Relaxed structures: Mg3ZnO4

In Mg3ZnO4, every Zn atom was replaced by Cu or Cd. Each began in the structure of Mg3ZnO4, and the atoms and the lattice relaxed within its symmetry.

Mg3ZnO4 (R-3m), relaxed in r2SCAN (VASP):
{"group": "R-3m", "cell": {"a": 2.983, "c": 58.361}, "sites": [["Mg", "6c", 0, 0, 0.0621], ["Mg", "6c", 0, 0, 0.1874], ["Mg", "6c", 0, 0, 0.3126], ["O", "3a", 0, 0, 0], ["O", "3b", 0, 0, 0.5], ["O", "6c", 0, 0, 0.1257], ["O", "6c", 0, 0, 0.2509], ["O", "6c", 0, 0, 0.3747], ["Zn", "6c", 0, 0, 0.4374]]}

Mg3CdO4 (R-3m), held on the lattice of Mg3ZnO4, relaxed in r2SCAN (VASP):
{"group": "R-3m", "cell": {"a": 2.983, "c": 58.361}, "sites": [["Cd", "6c", 0, 0, 0.4363], ["Mg", "6c", 0, 0, 0.0588], ["Mg", "6c", 0, 0, 0.1863], ["Mg", "6c", 0, 0, 0.3137], ["O", "3a", 0, 0, 0], ["O", "3b", 0, 0, 0.5], ["O", "6c", 0, 0, 0.1283], ["O", "6c", 0, 0, 0.2557], ["O", "6c", 0, 0, 0.3725]]}

Mg3CdO4 (R-3m), held on the lattice of Mg3ZnO4, relaxed in PBEsol (VASP):
{"group": "R-3m", "cell": {"a": 2.991, "c": 58.444}, "sites": [["Cd", "6c", 0, 0, 0.4363], ["Mg", "6c", 0, 0, 0.0591], ["Mg", "6c", 0, 0, 0.1864], ["Mg", "6c", 0, 0, 0.3137], ["O", "3a", 0, 0, 0], ["O", "3b", 0, 0, 0.5], ["O", "6c", 0, 0, 0.1282], ["O", "6c", 0, 0, 0.2555], ["O", "6c", 0, 0, 0.3727]]}
